Monoclinic Mg2Cu3ZnO6 from first principles

Mg2Cu3ZnO6 was modelled from Mg2Sn3ZnO6 (Pm; itself made from SnO by substitution) by replacing Sn by Cu.

How was it computed?
We optimised the atoms and lattice with plane-wave r2SCAN+rVV10 in VASP, keeping the symmetry. For comparison we relaxed it with rev-vdW-DF2 (VASP).

Computing times, on virtual CPUs of a shared Intel Xeon server
Method | k-points | One run
r2SCAN+rVV10 (VASP) | 6×9×3 | 4.8 min on 6 CPUs
rev-vdW-DF2 (VASP) | 6×9×3 | 1.7 min on 4 CPUs
r2SCAN (VASP) | 6×9×3 | 11 min on 2 CPUs
One run is the wall time to compute the 12-atom cell from scratch, at fixed geometry with those k-points, plus any analysis of its bands, orbitals and charges, which differs between methods.

The cell's proportions changed by 123% as it relaxed. Optical values are for the mean permittivity over polarisations, from direct transitions, broadened by 0.1 eV or more, and lack excitons, local fields and phonons. They have a k-mesh of their own (10×14×4), which can leave them a few per cent off. Free electrons have Gaussian fillings of 0.2 eV here, and an assumed damping of 0.1 eV. In tests on known metals, the reflectance of orange or red light was typically 5 points off, but up to 30 in coloured ones such as copper and gold. In tests on known crystals, the index and extinction at 193 nm were typically 0.1 off, and at times 0.6. The density of states is a broadened average over interpolated bands, and can be 20% or more from the value at the Fermi level itself. A review of the runs doubts the band gap, density of states, reflectance at 589 nm, refractive index at 589 nm and extinction coefficient at 193 nm, as a missing or small moment may come from starting with too little spin, or none.

Where are the atoms?
The crystal is monoclinic (Pm). Its primitive cell in extended XYZ format, in Å:
12
Lattice="2.9823 0 -0.8472 0 4.0528 0 -2.5169 0 10.328" pbc="T T T"
O 2.11 2.026 0.99
O 0.514 0 -0.076
O -0.268 2.026 4.741
O 0.766 0 2.912
O -1.165 2.026 8.499
O -0.941 0 6.581
Mg 0.241 2.026 -0.044
Mg 0.94 2.026 2.894
Zn 0.144 0 4.821
Cu -1.331 0 8.47
Cu 2.115 0 1.017
Cu -0.799 2.026 6.601

What does the calculation predict?
Property | Method and value
Formation energy (eV/atom) | r2SCAN+rVV10 gives −1.645, rev-vdW-DF2 gives −1.554
Volume per atom (Å³) | r2SCAN+rVV10 gives 9.68, rev-vdW-DF2 gives 10.01
Reflectance at 589 nm (%) | r2SCAN+rVV10 gives 27.7, rev-vdW-DF2 gives 31.8
Refractive index at 589 nm | r2SCAN+rVV10 gives 1.43, rev-vdW-DF2 gives 1.41
Extinction coefficient at 193 nm | r2SCAN+rVV10 gives 0.57, rev-vdW-DF2 gives 0.83
Density of states within 0.4 eV of E_F (states/eV per atom) | r2SCAN+rVV10 gives 0.27, rev-vdW-DF2 gives 0.29

It has no band gap in r2SCAN+rVV10, and the states at the Fermi level are mainly Cu d and O p.